Relaxed structures: Sc5Hf3N8

In Sc5Hf3N8, every N atom was replaced by C, O or As. Each began in the structure of Sc5Hf3N8, and the atoms and the lattice relaxed within its symmetry.

Sc5Hf3N8 (R-3m), relaxed in r2SCAN:
{"group": "R-3m", "cell": {"a": 6.371, "c": 15.609}, "sites": [["Hf", "9e", 0, 0.5, 0], ["N", "6c", 0, 0, 0.2516], ["N", "18h", 0.0029, 0.5015, 0.2514], ["Sc", "3a", 0, 0, 0], ["Sc", "3b", 0, 0, 0.5], ["Sc", "9d", 0, 0.5, 0.5]]}

Sc5Hf3N8 (R-3m), relaxed in PBEsol:
{"group": "R-3m", "cell": {"a": 6.33, "c": 15.507}, "sites": [["Hf", "9e", 0, 0.5, 0], ["N", "6c", 0, 0, 0.2512], ["N", "18h", 0.0023, 0.5012, 0.2512], ["Sc", "3a", 0, 0, 0], ["Sc", "3b", 0, 0, 0.5], ["Sc", "9d", 0, 0.5, 0.5]]}

Sc5Hf3N8 (R-3m), relaxed in HSE06:
{"group": "R-3m", "cell": {"a": 6.359, "c": 15.58}, "sites": [["Hf", "9e", 0, 0.5, 0], ["N", "6c", 0, 0, 0.2512], ["N", "18h", 0.0024, 0.5012, 0.2512], ["Sc", "3a", 0, 0, 0], ["Sc", "3b", 0, 0, 0.5], ["Sc", "9d", 0, 0.5, 0.5]]}

Sc5Hf3C8 (R-3m), relaxed in PBEsol:
{"group": "R-3m", "cell": {"a": 6.532, "c": 16.017}, "sites": [["C", "6c", 0, 0, 0.2525], ["C", "18h", 0.0042, 0.5021, 0.2521], ["Hf", "9e", 0, 0.5, 0], ["Sc", "3a", 0, 0, 0], ["Sc", "3b", 0, 0, 0.5], ["Sc", "9d", 0, 0.5, 0.5]]}

Sc5Hf3C8 (R-3m), relaxed in HSE06:
{"group": "R-3m", "cell": {"a": 6.585, "c": 16.138}, "sites": [["C", "6c", 0, 0, 0.2527], ["C", "18h", 0.0045, 0.5022, 0.2522], ["Hf", "9e", 0, 0.5, 0], ["Sc", "3a", 0, 0, 0], ["Sc", "3b", 0, 0, 0.5], ["Sc", "9d", 0, 0.5, 0.5]]}

Sc5Hf3O8 (R-3m), unstable to distortion according to a learned potential, relaxed in PBEsol:
{"group": "R-3m", "cell": {"a": 6.171, "c": 16.01}, "sites": [["Hf", "9e", 0, 0.5, 0], ["O", "6c", 0, 0, 0.2428], ["O", "18h", 0.0027, 0.5014, 0.7558], ["Sc", "3a", 0, 0, 0], ["Sc", "3b", 0, 0, 0.5], ["Sc", "9d", 0, 0.5, 0.5]]}

Sc5Hf3O8 (R-3m), unstable to distortion according to a learned potential, relaxed in HSE06:
{"group": "R-3m", "cell": {"a": 6.182, "c": 16.487}, "sites": [["Hf", "9e", 0, 0.5, 0], ["O", "6c", 0, 0, 0.2375], ["O", "18h", 0.0009, 0.5005, 0.7619], ["Sc", "3a", 0, 0, 0], ["Sc", "3b", 0, 0, 0.5], ["Sc", "9d", 0, 0.5, 0.5]]}

Sc5Hf3As8 (R-3m), relaxed in PBEsol:
{"group": "R-3m", "cell": {"a": 7.605, "c": 18.682}, "sites": [["As", "6c", 0, 0, 0.2501], ["As", "18h", 0.0003, 0.5002, 0.2502], ["Hf", "9e", 0, 0.5, 0], ["Sc", "3a", 0, 0, 0], ["Sc", "3b", 0, 0, 0.5], ["Sc", "9d", 0, 0.5, 0.5]]}

Sc5Hf3As8 (R-3m), relaxed in HSE06:
{"group": "R-3m", "cell": {"a": 7.672, "c": 18.846}, "sites": [["As", "6c", 0, 0, 0.2502], ["As", "18h", 0.0005, 0.5003, 0.2503], ["Hf", "9e", 0, 0.5, 0], ["Sc", "3a", 0, 0, 0], ["Sc", "3b", 0, 0, 0.5], ["Sc", "9d", 0, 0.5, 0.5]]}

Sc5Hf3C8 (R-3m), held on the lattice of Sc5Hf3N8, relaxed in r2SCAN:
{"group": "R-3m", "cell": {"a": 6.371, "c": 15.609}, "sites": [["C", "6c", 0, 0, 0.2518], ["C", "18h", 0.0031, 0.5016, 0.2516], ["Hf", "9e", 0, 0.5, 0], ["Sc", "3a", 0, 0, 0], ["Sc", "3b", 0, 0, 0.5], ["Sc", "9d", 0, 0.5, 0.5]]}

Sc5Hf3C8 (R-3m), held on the lattice of Sc5Hf3N8, relaxed in PBEsol:
{"group": "R-3m", "cell": {"a": 6.33, "c": 15.507}, "sites": [["C", "6c", 0, 0, 0.2514], ["C", "18h", 0.0025, 0.5013, 0.2513], ["Hf", "9e", 0, 0.5, 0], ["Sc", "3a", 0, 0, 0], ["Sc", "3b", 0, 0, 0.5], ["Sc", "9d", 0, 0.5, 0.5]]}

Sc5Hf3C8 (R-3m), held on the lattice of Sc5Hf3N8, relaxed in HSE06:
{"group": "R-3m", "cell": {"a": 6.359, "c": 15.58}, "sites": [["C", "6c", 0, 0, 0.2515], ["C", "18h", 0.0027, 0.5013, 0.2513], ["Hf", "9e", 0, 0.5, 0], ["Sc", "3a", 0, 0, 0], ["Sc", "3b", 0, 0, 0.5], ["Sc", "9d", 0, 0.5, 0.5]]}
